Al5P2As3 (Imm2)

The starting structure is that of AlAs (F-43m), with 2/5 of the As replaced by P in one ordered arrangement.

Structure relaxed by PBEsol in the program GPAW. Also run on that structure: the hybrid HSE06@PBE (GPAW) and r2SCAN (VASP). Relaxed separately: the machine-learned potential PET-OMat-S.

Computing times, on virtual CPUs of a shared server
Method | k-points | One run
PBEsol (GPAW) | 6×6×6 | 4.6 min on 2 CPUs
r2SCAN (VASP) | 6×6×6 | not given
HSE06@PBE (GPAW) | 4×4×4 | 20 min on 2 CPUs
PET-OMat-S | n/a | under 1 s on 1 CPU
One run is the wall time to compute the 10-atom cell from scratch, at fixed geometry with those k-points, plus any analysis of its bands, orbitals and charges, which differs between methods.

The formation energy's elemental references include orthorhombic P.

The crystal is orthorhombic (Imm2). Its primitive cell in JSON:
{"lattice_angstrom": [[-3.9622, 0.0, 0.0], [0.0, 0.0, -5.5957], [1.9811, -9.8977, -2.7979]], "species": ["Al", "Al", "Al", "Al", "Al", "P", "P", "As", "As", "As"], "fractional": [[0.3999, 0.5902, 0.7999], [0.0, 0.0069, 0.0], [0.6001, 0.39, 0.2001], [0.1965, 0.8097, 0.3931], [0.8035, 0.2028, 0.6069], [0.0985, 0.1524, 0.197], [0.9015, 0.3494, 0.803], [0.5, 0.7493, 0.0], [0.7, 0.5496, 0.4], [0.3, 0.9496, 0.6]]}

Property | Method and value
Band gap (eV) | PBEsol gives 1.29, HSE06@PBE gives 2.08, r2SCAN gives 1.75
Formation energy (eV/atom) | PBEsol gives −0.486, PET-OMat-S gives −0.536
Volume per atom (Å³) | PBEsol gives 21.94, PET-OMat-S gives 22.42
Bulk modulus (GPa) | PET-OMat-S gives 73
Harmonic-mean hole mass (m_e) | PBEsol gives 0.28, r2SCAN gives 0.31

In PBEsol the gap is nearly direct; the valence edge is mainly As p; the conduction edge is mainly Al p and As s.

At 0 K, PET-OMat-S finds no imaginary vibration in a supercell of 80 atoms.